Computed properties of Zr5Ti2N7 (I4/mmm)

The starting structure is that of ZrN (Fm-3m), with 2/7 of the Zr replaced by Ti in one ordered arrangement.

How was it computed?
Our DFT code relaxed the cell in r2SCAN, with our DFT code's soft PAW datasets, plane waves to 500 eV, Gaussian smearing of 0.1 eV. A copy was also relaxed with PBEsol (our DFT code), the machine-learned potential PET-MAD-S 1.6 and the hybrid HSE06 (our DFT code).

Computing times, on virtual CPUs of a shared AMD EPYC server
Method | k-points | One run
r2SCAN (our DFT code) | 9×9×9 | 90 s on 1 CPU
r2SCAN (VASP) | 9×9×9 | not given
PBEsol (our DFT code) | 9×9×9 | 59 s on 1 CPU
r2SCAN+SOC (our DFT code) | 9×9×9 | 65 s on 4 CPUs
HSE06 (our DFT code) | 9×9×9 | 33 s on 16 CPUs
HSEsol (our DFT code) | 9×9×9 | 50 s on 16 CPUs
PET-MAD-S 1.6 | n/a | under 1 s on 1 CPU
One run is the wall time to compute the 14-atom cell from scratch, at fixed geometry with those k-points, plus any analysis of its bands, orbitals and charges, which differs between methods.

HSE06 tends to make a metal's bands too wide and its moments too large, so a GGA is often nearer to measurement. The density of states is a broadened average over interpolated bands, and can be 20% or more from the value at the Fermi level itself. The k-mesh alone can make changes of about 3% in the density of states, so its trend here is hardly resolved.

What does the calculation predict?
Property | r2SCAN | PBEsol | PET-MAD-S 1.6 | HSE06
Formation energy (eV/atom) | −1.898 | −1.881 | −1.934 | −1.793
Bulk modulus (GPa) | n/a | 270 | 217 | 273
Density of states within 0.4 eV of E_F (states/eV per atom) | 0.39 | 0.38 | n/a | 0.32
Shear modulus (GPa) | n/a | 169 | 135 | 171

What is known of its stability?
At 0 K, PBEsol finds no imaginary vibration at the zone centre.

Where are the atoms?
The crystal is tetragonal (I4/mmm). Its primitive cell in POSCAR format:
Zr5Ti2N7
1.0
0 -3.1902 0
-3.1902 0 0
1.5951 -1.5951 -15.7306
N Ti Zr
7 2 5
Direct
0.7129 0.2871 0.5743
0.1434 0.8566 0.7132
0.5737 0.4263 0.8526
0 0 0
0.4263 0.5737 0.1474
0.8566 0.1434 0.2868
0.2871 0.7129 0.4257
0.6433 0.3567 0.7134
0.3567 0.6433 0.2866
0.0742 0.9258 0.8516
0.5 0.5 0
0.9258 0.0742 0.1484
0.7877 0.2123 0.4247
0.2123 0.7877 0.5753